Relaxed structures: K2PdBr4

In K2PdBr4, a fraction x of the K atoms was replaced by Cs. Every composition used one cell of 7 atoms with 2 of these sites, and the atoms and the lattice relaxed.

Cs2PdBr4 (P4/mmm), relaxed in PBE:
{"group": "P4/mmm", "cell": {"a": 7.943, "c": 4.972}, "sites": [["Br", "4j", 0.2205, 0.2205, 0], ["Cs", "2e", 0, 0.5, 0.5], ["Pd", "1a", 0, 0, 0]]}
